Relaxed structures: Ag2SiS3

In Ag2SiS3, every Ag atom was replaced by Li, Na or Au. Each began in the structure of Ag2SiS3, and the atoms and the lattice relaxed within its symmetry.

Ag2SiS3 (Cmc21), relaxed in LDA (GPAW):
{"group": "Cmc2_1", "cell": {"a": 11.244, "b": 6.789, "c": 6.252}, "sites": [["Ag", "8b", 0.1483, 0.1516, 0.4954], ["S", "4a", 0, 0.3669, 0.6739], ["S", "8b", 0.1576, 0.1938, 0.1074], ["Si", "4a", 0, 0.3394, 0.0311]]}

Ag2SiS3 (Cmc21), relaxed in r2SCAN+D3(BJ)-ATM (our DFT code):
{"group": "Cmc2_1", "cell": {"a": 11.427, "b": 7.042, "c": 6.253}, "sites": [["Ag", "8b", 0.1465, 0.1324, 0.5], ["S", "4a", 0, 0.3704, 0.6712], ["S", "8b", 0.155, 0.2087, 0.1056], ["Si", "4a", 0, 0.347, 0.0281]]}

Li2SiS3 (Cmc21), relaxed in r2SCAN (our DFT code):
{"group": "Cmc2_1", "cell": {"a": 11.624, "b": 6.76, "c": 5.976}, "sites": [["Li", "8b", 0.1654, 0.154, 0.51], ["S", "4a", 0, 0.3604, 0.6502], ["S", "8b", 0.1515, 0.1934, 0.1092], ["Si", "4a", 0, 0.3361, 0.0219]]}

Li2SiS3 (Cmc21), relaxed in r2SCAN+D3(BJ)-ATM (our DFT code):
{"group": "Cmc2_1", "cell": {"a": 11.543, "b": 6.71, "c": 5.944}, "sites": [["Li", "8b", 0.1655, 0.1541, 0.5103], ["S", "4a", 0, 0.3588, 0.6486], ["S", "8b", 0.1523, 0.1926, 0.11], ["Si", "4a", 0, 0.3356, 0.0214]]}

Na2SiS3 (Cmc21), relaxed in r2SCAN (our DFT code):
{"group": "Cmc2_1", "cell": {"a": 12.928, "b": 7.645, "c": 5.796}, "sites": [["Na", "8b", 0.1629, 0.1555, 0.5621], ["S", "4a", 0, 0.3895, 0.631], ["S", "8b", 0.1369, 0.2084, 0.0749], ["Si", "4a", 0, 0.3422, 0.0056]]}

Na2SiS3 (Cmc21), relaxed in LDA (GPAW):
{"group": "Cmc2_1", "cell": {"a": 12.724, "b": 7.555, "c": 5.653}, "sites": [["Na", "8b", 0.1636, 0.1539, 0.565], ["S", "4a", 0, 0.3865, 0.6227], ["S", "8b", 0.1389, 0.2062, 0.0765], ["Si", "4a", 0, 0.3409, 0.0049]]}

Na2SiS3 (Cmc21), relaxed in r2SCAN+D3(BJ)-ATM (our DFT code):
{"group": "Cmc2_1", "cell": {"a": 12.85, "b": 7.597, "c": 5.752}, "sites": [["Na", "8b", 0.1633, 0.1549, 0.5633], ["S", "4a", 0, 0.3882, 0.6281], ["S", "8b", 0.1375, 0.2077, 0.0755], ["Si", "4a", 0, 0.3418, 0.0048]]}

Au2SiS3 (Cmc21), relaxed in r2SCAN (our DFT code):
{"group": "Cmc2_1", "cell": {"a": 12.386, "b": 7.811, "c": 5.928}, "sites": [["Au", "8b", 0.1287, 0.0058, 0.4085], ["S", "4a", 0, 0.3865, 0.7136], ["S", "8b", 0.1479, 0.2288, 0.1505], ["Si", "4a", 0, 0.3608, 0.079]]}

Au2SiS3 (Cmc21), relaxed in LDA (GPAW) (doubtful: it relaxed to a cell whose proportions differ from the given one's by over 8%):
{"group": "Cmc2_1", "cell": {"a": 11.254, "b": 7.743, "c": 5.832}, "sites": [["Au", "8b", 0.134, 0.007, 0.414], ["S", "4a", 0, 0.38, 0.7021], ["S", "8b", 0.1613, 0.2311, 0.1538], ["Si", "4a", 0, 0.3631, 0.073]]}

Au2SiS3 (Cmc21), relaxed in r2SCAN+D3(BJ)-ATM (our DFT code):
{"group": "Cmc2_1", "cell": {"a": 11.84, "b": 7.789, "c": 5.906}, "sites": [["Au", "8b", 0.133, 0.0063, 0.4105], ["S", "4a", 0, 0.3846, 0.7099], ["S", "8b", 0.1538, 0.2297, 0.1516], ["Si", "4a", 0, 0.3617, 0.0765]]}

Na2SiS3 (Cmc21), held on the lattice of Ag2SiS3, relaxed in r2SCAN (our DFT code):
{"group": "Cmc2_1", "cell": {"a": 11.549, "b": 7.05, "c": 6.282}, "sites": [["Na", "8b", 0.1532, 0.154, 0.5088], ["S", "4a", 0, 0.384, 0.677], ["S", "8b", 0.1492, 0.2004, 0.0947], ["Si", "4a", 0, 0.3422, 0.0266]]}

Na2SiS3 (Cmc21), held on the lattice of Ag2SiS3, relaxed in LDA (GPAW):
{"group": "Cmc2_1", "cell": {"a": 11.244, "b": 6.791, "c": 6.251}, "sites": [["Na", "8b", 0.1503, 0.1545, 0.4999], ["S", "4a", 0, 0.3782, 0.6827], ["S", "8b", 0.154, 0.1991, 0.0989], ["Si", "4a", 0, 0.3413, 0.0305]]}

Na2SiS3 (Cmc21), held on the lattice of Ag2SiS3, relaxed in r2SCAN+D3(BJ)-ATM (our DFT code):
{"group": "Cmc2_1", "cell": {"a": 11.425, "b": 7.043, "c": 6.253}, "sites": [["Na", "8b", 0.152, 0.1524, 0.5085], ["S", "4a", 0, 0.3845, 0.6768], ["S", "8b", 0.1505, 0.1999, 0.0951], ["Si", "4a", 0, 0.3418, 0.0266]]}
